Tetragonal La3Zr3In2C2 from first principles

La3Zr3In2C2 was modelled from Sr3Hf3In2C2 (P-4m2; itself made from Y3InC by substitution) by replacing Hf by Zr, then replacing Sr by La.

VASP relaxed the cell in r2SCAN, with PBE PAW potentials (C, Zr_sv, In_d, La), a 520 eV cutoff, Gaussian smearing of 0.1 eV. A copy was also relaxed with PBEsol (VASP) and the machine-learned potential MACE-MPA-0.

Computing times, on virtual CPUs of a shared Intel Xeon server
Method | k-points | One run
r2SCAN (VASP) | 6×6×3 | 7.3 min on 2 CPUs
PBEsol (VASP) | 6×6×3 | 6.2 min on 1 CPU
revTPSS (VASP) | 6×6×3 | 15 min on 2 CPUs
MACE-MPA-0 | n/a | under 1 s on 1 CPU
One run is the wall time to compute the 10-atom cell from scratch, at fixed geometry with those k-points, plus any analysis of its bands, orbitals and charges, which differs between methods.

The formation energy's elemental references include diamond-cubic C. The density of states is a broadened average over interpolated bands, and can be 20% or more from the value at the Fermi level itself.

The crystal is tetragonal (P-4m2). Its primitive cell in POSCAR format:
La3Zr3In2C2
1.0
4.8771 0 0
0 4.8771 0
0 0 9.8347
C La In Zr
2 3 2 3
Direct
0.5 0.5 0.2248
0.5 0.5 0.7752
0 0.5 0.2568
0.5 0 0.7432
0.5 0.5 0.5
0 0 0
0 0 0.5
0.5 0 0.2284
0.5 0.5 0
0 0.5 0.7716

Formation energy (eV/atom): r2SCAN gives −0.438, PBEsol gives −0.335, MACE-MPA-0 gives −0.322
Volume per atom (Å³): r2SCAN gives 23.39, PBEsol gives 22.48, MACE-MPA-0 gives 23.08
Density of states at E_F (states/eV per atom): r2SCAN gives 0.52, PBEsol gives 0.53

It has no band gap in r2SCAN, and the states at the Fermi level are mainly Zr d and La d.

At 0 K, MACE-MPA-0 finds it unstable, with imaginary vibration at the zone centre (down to 240i cm⁻¹).